Relaxed structures: FeCoO4

In a sheet of FeCoO4, one Fe atom in 6 was replaced by V or Cu. All runs used one cell of 36 atoms, in which the atoms and the in-plane lattice relaxed.

A sheet of FeCoO4, spin-polarized, relaxed in LDA:
36
Lattice="0 -9.535 0 8.2554 4.7675 0 0 0 14.9274" pbc="T T F"
O 1.376 -8.723 6.521
O 0 -6.35 6.54
O 2.752 -6.35 6.54
O 5.504 -6.35 6.54
O 1.376 -3.955 6.521
O 4.128 -3.955 6.521
O 6.88 -3.955 6.521
O 0 -1.582 6.54
O 2.752 -1.582 6.54
O 5.504 -1.582 6.54
O 4.128 0.812 6.521
O 6.88 0.812 6.521
Fe 0 -7.929 7.464
Fe 2.752 -7.929 7.464
Co 1.376 -5.545 7.464
Co 4.128 -5.545 7.464
Co 6.88 -5.545 7.464
Fe 0 -3.161 7.464
Fe 2.752 -3.161 7.464
Fe 5.504 -3.161 7.464
Co 1.376 -0.778 7.464
Co 4.128 -0.778 7.464
Co 6.88 -0.778 7.464
Fe 5.504 1.606 7.464
O 0 -9.508 8.387
O 1.376 -7.135 8.406
O 4.128 -7.135 8.406
O 0 -4.741 8.387
O 2.752 -4.741 8.387
O 5.504 -4.741 8.387
O 1.376 -2.367 8.406
O 4.128 -2.367 8.406
O 6.88 -2.367 8.406
O 2.752 0.027 8.387
O 5.504 0.027 8.387
O 6.88 2.4 8.406

V substituting for Fe in a sheet of FeCoO4, 1 in 6, spin-polarized, relaxed in LDA:
36
Lattice="0 -9.513 0 8.2913 4.7565 0 0 0 14.9274" pbc="T T F"
O 6.837 -3.949 6.416
O 1.455 0.808 6.416
O 0 -6.353 6.533
O 2.776 -6.321 6.543
O 1.373 -3.941 6.532
O 4.122 -3.932 6.531
O 0 -1.576 6.55
O 5.516 -1.564 6.543
O 4.171 0.824 6.531
O 6.919 0.815 6.532
O 5.536 -6.329 6.558
O 2.756 -1.573 6.558
V 0 -8.084 7.224
Fe 2.795 -7.882 7.49
Co 1.385 -5.546 7.465
Co 4.149 -5.518 7.473
Co 6.912 -5.524 7.469
Fe 0 -3.157 7.471
Fe 2.752 -3.155 7.472
Fe 5.497 -3.126 7.49
Co 1.38 -0.768 7.469
Co 4.143 -0.761 7.473
Co 6.907 -0.79 7.465
Fe 5.541 1.601 7.472
O 0 -9.465 8.433
O 1.39 -7.146 8.36
O 4.158 -7.116 8.42
O 0 -4.75 8.379
O 2.75 -4.734 8.393
O 5.531 -4.713 8.382
O 4.134 -2.36 8.42
O 6.902 -2.39 8.36
O 1.381 -2.342 8.41
O 2.761 0.043 8.382
O 5.542 0.022 8.393
O 6.911 2.414 8.41

Cu substituting for Fe in a sheet of FeCoO4, 1 in 6, spin-polarized, relaxed in LDA:
36
Lattice="0 -9.5657 0 8.2969 4.7828 0 0 0 14.9274" pbc="T T F"
O 2.767 -6.369 6.541
O 5.526 -6.374 6.548
O 0 -6.308 6.542
O 1.387 -3.956 6.517
O 4.134 -3.969 6.522
O 6.867 -3.997 6.548
O 2.77 -1.591 6.548
O 5.529 -1.586 6.541
O 1.429 0.786 6.548
O 4.163 0.814 6.522
O 6.91 0.827 6.517
O 0 -1.588 6.551
Co 1.387 -5.549 7.449
Co 6.91 -0.766 7.449
Cu 0 -7.954 7.464
Fe 2.779 -7.954 7.464
Co 4.148 -5.563 7.464
Co 6.91 -5.577 7.479
Fe 0 -3.172 7.464
Fe 2.767 -3.172 7.464
Fe 5.518 -3.172 7.464
Co 1.387 -0.794 7.479
Co 4.148 -0.78 7.464
Fe 5.53 1.611 7.464
O 4.163 -7.157 8.405
O 1.429 -7.129 8.38
O 0 -4.755 8.377
O 2.77 -4.752 8.38
O 5.529 -4.757 8.387
O 1.387 -2.387 8.411
O 4.134 -2.374 8.405
O 6.867 -2.347 8.38
O 0 -0.036 8.386
O 2.767 0.025 8.387
O 5.526 0.031 8.38
O 6.91 2.396 8.411
